Computed properties of SrZnInAl2 (Imm2)

This crystal was built from SrZnInGa2 (Imm2) by replacing Ga by Al.

We optimised the atoms and lattice with plane-wave r2SCAN in our DFT code, keeping the symmetry. For comparison we relaxed it with the hybrid HSE06 (our DFT code).

Computing times, on virtual CPUs of a shared AMD EPYC server
Method | k-points | One run
r2SCAN (our DFT code) | 8×8×8 | 62 s on 1 CPU
rSCAN (GPAW) | 8×8×8 | not given
HISS (our DFT code) | 7×7×7 | 47 s on 4 CPUs
HSE06 (our DFT code) | 7×7×7 | 47 s on 4 CPUs
One run is the wall time to compute the 5-atom cell from scratch, at fixed geometry with those k-points, plus any analysis of its bands, orbitals and charges, which differs between methods.

The plasma energy is the unscreened one, from the bands' slopes on the Fermi surface, which was sampled on a fine grid of its own, and not on the k-mesh. It is not the plasmon's energy, which is shifted by transitions between bands. Among metals that have been measured, Drude fits to optical data mostly come within 10% of such values for simple and noble metals. They are up to about 40% lower for transition metals and their compounds, and lower still for strongly correlated ones. The mean over directions is a root mean square. The resistivity is only the part that phonons cause in a perfect, ordered crystal, by the Boltzmann equation with harmonic phonons and no thermal expansion. In tests, half of 74 compounds measured 1.1 to 2 times r2SCAN's value, or 1.2 to 2.1 times PBEsol's, in part from their defects. A quarter measured more, carbides often several times as much, and a few about a third less than was computed. The mean over directions is the inverse of the mean conductivity, and is near a polycrystal's value. HSE06 tends to make a metal's bands too wide and its moments too large, so a GGA is often nearer to measurement.

The crystal is orthorhombic (Imm2). Its primitive cell in extended XYZ format, in Å:
5
Lattice="-4.4041 0 0 0 4.4127 0 2.2021 -2.2064 -5.8046" pbc="T T T"
Zn -2.202 2.206 -1.279
Al 0 0 -4.561
Al -2.202 0 -2.876
Sr 0 0 -0.033
In 0 2.206 -2.878

Method | Formation energy (eV/atom) | Volume per atom (Å³) | Resistivity from phonons at 300 K (mean over directions), in μΩ cm | Drude plasma energy (mean over directions), in eV
r2SCAN | −0.332 | 22.56 | 12.0 | 4.58
HSE06 | −0.298 | 22.83 | n/a | n/a

It has no band gap in r2SCAN. It has none in HISS or HSE06 either.

At 0 K, r2SCAN finds no imaginary vibration in a supercell of 135 atoms.